Pt2PdSi (P21/m)

Pt2PdSi was modelled from Pt2GeSi (P21/m; itself made from PtSi by substitution) by replacing Ge by Pd.

How was it computed?
The geometry is from PBEsol (VASP, 500 eV cutoff) under symmetry constraints. Values from the machine-learned potential PET-OMat-S follow a separate relaxation.

Computing times, on virtual CPUs of a shared server
Method | k-points | One run
PBEsol (VASP) | 7×10×6 | 3.1 min on 2 CPUs
r2SCAN+rVV10 (VASP) | 7×10×6 | 5.9 min on 4 CPUs
PET-OMat-S | n/a | under 1 s on 1 CPU
One run is the wall time to compute the 8-atom cell from scratch, at fixed geometry with those k-points, plus any analysis of its bands, orbitals and charges, which differs between methods.

The density of states is a broadened average over interpolated bands, and can be 20% or more from the value at the Fermi level itself.

Where are the atoms?
The crystal is monoclinic, P21/m (No. 11), with a = 5.460 Å, b = 3.473 Å, c = 6.652 Å, β = 91.3°. Its sites are Si 2e (0.702, 1/4, 0.090); Pd 2e (0.186, 1/4, 0.447); Pt 2e (0.484, 3/4, 0.245), 2e (0.006, 1/4, 0.826).

What is known of its stability?
At 0 K, PET-OMat-S finds no imaginary vibration in a supercell of 64 atoms.

What does the calculation predict?
Method | Formation energy (eV/atom) | Volume per atom (Å³) | Bulk modulus (GPa) | Density of states at E_F (states/eV per atom)
PBEsol | −0.401 | 15.76 | n/a | 0.45
PET-OMat-S | −0.423 | 16.46 | 149 | n/a

It has no band gap in PBEsol, and the states at the Fermi level are mainly Pt d and Pd d.